Relaxed structures: TiSi

The outermost plane of Ti on both faces of a (010) film of TiSi was replaced by Zr, Hf or Ta. The film has 8 atoms in its cell. They relaxed, at the in-plane lattice that an earlier step gave it.

A (010) film of TiSi, about 8 Å thick, with Zr for the outermost Ti, relaxed in PBEsol (VASP):
8
Lattice="3.6214 0 0 0 3.7914 0 0 0 19.1395" pbc="T T F"
Zr 1.811 0 6.143
Si 0 1.896 6.539
Ti 0 0 8.467
Si 1.811 1.896 8.465
Ti 1.811 0 10.672
Si 0 1.896 10.675
Si 1.811 1.896 12.601
Zr 0 0 12.997

A (010) film of TiSi, about 8 Å thick, with Zr for the outermost Ti, relaxed in PBE (SIESTA):
8
Lattice="3.6214 0 0 0 3.7914 0 0 0 19.1395" pbc="T T F"
Zr 1.811 0 6.045
Si 0 1.896 6.424
Ti 0 0 8.423
Si 1.811 1.896 8.437
Ti 1.811 0 10.717
Si 0 1.896 10.703
Si 1.811 1.896 12.716
Zr 0 0 13.094

A (010) film of TiSi, about 8 Å thick, with Hf for the outermost Ti, relaxed in PBE (SIESTA):
8
Lattice="3.6214 0 0 0 3.7914 0 0 0 19.1395" pbc="T T F"
Hf 1.811 0 6.09
Si 0 1.896 6.338
Ti 0 0 8.386
Si 1.811 1.896 8.528
Si 0 1.896 10.611
Ti 1.811 0 10.753
Si 1.811 1.896 12.802
Hf 0 0 13.049

A (010) film of TiSi, about 8 Å thick, with Ta for the outermost Ti, relaxed in PBE (SIESTA):
8
Lattice="3.6214 0 0 0 3.7914 0 0 0 19.1395" pbc="T T F"
Ta 1.811 0 6.258
Si 0 1.896 6.306
Ti 0 0 8.374
Si 1.811 1.896 8.558
Si 0 1.896 10.582
Ti 1.811 0 10.766
Si 1.811 1.896 12.834
Ta 0 0 12.882
